Trigonal AgYSTe from first principles

AgYSTe was built from AgInSTe (R3m; itself made from PbTe by substitution) by replacing In by Y.

Structure relaxed by PBEsol in the program VASP. Also run on that structure: SCAN (VASP). Relaxed separately: the machine-learned potential SevenNet-l3i5.

Computing times, on virtual CPUs of a shared server
Method | k-points | One run
PBEsol (VASP) | 11×11×11 | 2.1 min on 1 CPU
SCAN (VASP) | 11×11×11 | 6.2 min on 2 CPUs
SevenNet-l3i5 | n/a | under 1 s on 1 CPU
One run is the wall time to compute the 4-atom cell from scratch, at fixed geometry with those k-points, plus any analysis of its bands, orbitals and charges, which differs between methods.

A machine-learned potential finds that this structure, once disturbed, distorts and gains at least 75 meV per atom. Spin-orbit coupling is left out of the properties listed below, though the crystal holds Te. The formation energy's elemental references include the S8 molecule.

The crystal is trigonal, R3m (No. 160, hexagonal axes), with a = 4.157 Å, c = 18.949 Å. Its sites are S 3a (0, 0, 0.4993); Ag 3a (0, 0, 0.2377); Y 3a (0, 0, 0.7654); Te 3a (0, 0, 0.9976).

Property | PBEsol | SevenNet-l3i5 | SCAN
Band gap (eV) | 1.04 | n/a | 1.38
Formation energy (eV/atom) | −1.062 | −1.068 | n/a
Volume per atom (Å³) | 23.64 | 25.00 | n/a
Harmonic-mean electron mass (m_e) | n/a | n/a | 0.977
Harmonic-mean hole mass (m_e) | 0.23 | n/a | 0.26

In PBEsol the gap is indirect; the valence edge is mainly Te p and Ag d; the conduction edge is mainly Y d.

At 0 K, SevenNet-l3i5 finds it unstable against strain.